Crystal record: PbMnCO4 (Pnma)

The starting structure is that of PbCrBO4 (Pnma), with Cr replaced by Mn, and B replaced by C.

VASP relaxed the atoms and the lattice in PBE+U, with PBE PAW potentials (C, O, Mn_pv, Pb_d), a 520 eV cutoff, Gaussian smearing of 0.05 eV, U = 3.9 eV on Mn d and 3×4×3 k-points along the computed cell's own vectors. r2SCAN was run once at that geometry, with no U, from the same starting spins. The spins are collinear and spin–orbit coupling is left out, so no moment has an orbital part. An atom's moment is the part within a sphere round it, so the atoms' moments needn't add up to the cell's. In a test, such moments on V to Ni lay typically 0.2 to 0.4 μB from measured ordered moments. In a test, a search of spin orders like the one below ended with antiparallel spins for three in four known antiferromagnets, and with parallel ones for seven in eight ferromagnets.

Computing times, on virtual CPUs of a shared Intel Xeon server
Method | k-points | Work | Runs | Total CPU time
PBE+U (VASP) | 3×4×3 | 1 cell of 28 atoms, relaxed | 7 | 2.7 h
r2SCAN (VASP) | 3×4×3 | 1 cell of 28 atoms, fixed geometry | 1 | 61 min
A total includes any relaxation, mostly from another method's geometry, and further runs for band edges, spin states, other properties or references, whose cells and meshes can differ.

The PBE+U formation energy is against the pure elements, each relaxed by the same method but with no U on Mn. It includes the fitted corrections of Wang et al. (2021) that the Materials Project uses: −0.687 eV for each O and −1.668 eV for each Mn. In a test on known compounds, such values lay typically 0.05 eV per atom from measured enthalpies, and over 0.18 in one case of ten. It doesn't show whether the crystal is stable against other compounds.

Property | Method and value
Net spin moment of the 28-atom cell | PBE+U gives 0.00 μB, r2SCAN gives 0.00 μB
Formation energy | PBE+U gives −1.857 eV/atom
Volume | PBE+U gives 14.49 Å³ per atom

In PBE+U the state given has antiparallel spins that cancel, and a gap at the computed k-points. Its spins started with sizes of 5 μB on Mn. The crystal was first relaxed from a start with parallel spins, and two other patterns of signs were then tried at that geometry. The lower lay 13 meV per atom of Mn below the first state, so it was relaxed in its turn and is the one given. The first had parallel spins, with a net moment of 20.00 μB for this cell. An order that wasn't tried may lie lower. The relaxation kept the symmetry of the atoms and their starting spins. Any distortions of under 0.02 Å were then averaged out.

The crystal is orthorhombic (Pnma). Its 28-atom cell in JSON:
{"lattice_angstrom": [[7.1477, 0.0, 0.0], [0.0, 6.4684, 0.0], [0.0, 0.0, 8.7764]], "species": ["C", "C", "C", "C", "O", "O", "O", "O", "O", "O", "O", "O", "O", "O", "O", "O", "O", "O", "O", "O", "Mn", "Mn", "Mn", "Mn", "Pb", "Pb", "Pb", "Pb"], "fractional": [[0.7937, 0.25, 0.28], [0.2937, 0.25, 0.22], [0.7063, 0.75, 0.78], [0.2063, 0.75, 0.72], [0.3322, 0.0763, 0.2885], [0.6678, 0.5763, 0.7115], [0.8322, 0.4237, 0.2115], [0.1678, 0.9237, 0.7885], [0.2195, 0.25, 0.0852], [0.2805, 0.75, 0.5852], [0.7805, 0.75, 0.9148], [0.7195, 0.25, 0.4148], [0.9176, 0.25, 0.8667], [0.0824, 0.75, 0.1333], [0.4176, 0.25, 0.6333], [0.5824, 0.75, 0.3667], [0.8322, 0.0763, 0.2115], [0.1678, 0.5763, 0.7885], [0.3322, 0.4237, 0.2885], [0.6678, 0.9237, 0.7115], [0.5, 0.0, 0.5], [0.5, 0.5, 0.5], [0.0, 0.5, 0.0], [0.0, 0.0, 0.0], [0.5897, 0.25, 0.854], [0.4103, 0.75, 0.146], [0.0897, 0.25, 0.646], [0.9103, 0.75, 0.354]]}

Spin moments in μB, in the same order of atoms:
PBE+U: 0.00 0.00 0.00 0.00 0.02 −0.02 0.02 −0.02 0.00 0.00 0.00 0.00 0.00 0.00 0.00 0.00 −0.02 0.02 −0.02 0.02 4.62 −4.62 4.62 −4.62 0.00 0.00 0.00 0.00
r2SCAN: 0.00 0.00 0.00 0.00 0.02 −0.02 0.02 −0.02 0.00 0.00 0.00 0.00 0.00 0.00 0.00 0.00 −0.02 0.02 −0.02 0.02 4.54 −4.54 4.54 −4.54 0.00 0.00 0.00 0.00